Tetragonal BaMgGa3 from first principles

The starting structure is a calculated one from the Alexandria database (agm002220538).

We optimised the atoms and lattice with plane-wave r2SCAN in our DFT code, keeping the symmetry. For comparison we relaxed it with the hybrid HSE06 (our DFT code).

Computing times, on virtual CPUs of a shared AMD EPYC server
Method | k-points | One run
r2SCAN (our DFT code) | 8×8×8 | 58 s on 1 CPU
r2SCAN+rVV10 (VASP) | 8×8×8 | not given
OFR2 (VASP) | 8×8×8 | not given
HSE06 (our DFT code) | 7×7×7 | 61 s on 4 CPUs
HISS (our DFT code) | 7×7×7 | 63 s on 4 CPUs
One run is the wall time to compute the 5-atom cell from scratch, at fixed geometry with those k-points, plus any analysis of its bands, orbitals and charges, which differs between methods.

The plasma energy is the unscreened one, from the bands' slopes on the Fermi surface, which was sampled on a fine grid of its own, and not on the k-mesh. It is not the plasmon's energy, which is shifted by transitions between bands. Among metals that have been measured, Drude fits to optical data mostly come within 10% of such values for simple and noble metals. They are up to about 40% lower for transition metals and their compounds, and lower still for strongly correlated ones. The mean over directions is a root mean square. The resistivity is only the part that phonons cause in a perfect, ordered crystal, by the Boltzmann equation with harmonic phonons and no thermal expansion. In tests, half of 74 compounds measured 1.1 to 2 times r2SCAN's value, or 1.2 to 2.1 times PBEsol's, in part from their defects. A quarter measured more, carbides often several times as much, and a few about a third less than was computed. The mean over directions is the inverse of the mean conductivity, and is near a polycrystal's value. HSE06 tends to make a metal's bands too wide and its moments too large, so a GGA is often nearer to measurement.

The crystal is tetragonal, I-4m2 (No. 119), with a = 4.539 Å, c = 11.484 Å. Its sites are Mg 2c (0, 1/2, 1/4); Ga 2d (1/2, 0, 1/4), 4e (0, 0, 0.3857); Ba 2a (0, 0, 0).

Method | Formation energy (eV/atom) | Volume per atom (Å³) | Resistivity from phonons at 300 K (mean over directions), in μΩ cm | Drude plasma energy (mean over directions), in eV
r2SCAN | −0.454 | 23.67 | 33.6 | 4.08
HSE06 | −0.429 | 23.90 | n/a | n/a

It has no band gap in r2SCAN, and the states at the Fermi level are mainly Ga p. It has none in HSE06 or HISS either.

At 0 K, r2SCAN finds no imaginary vibration in a supercell of 135 atoms.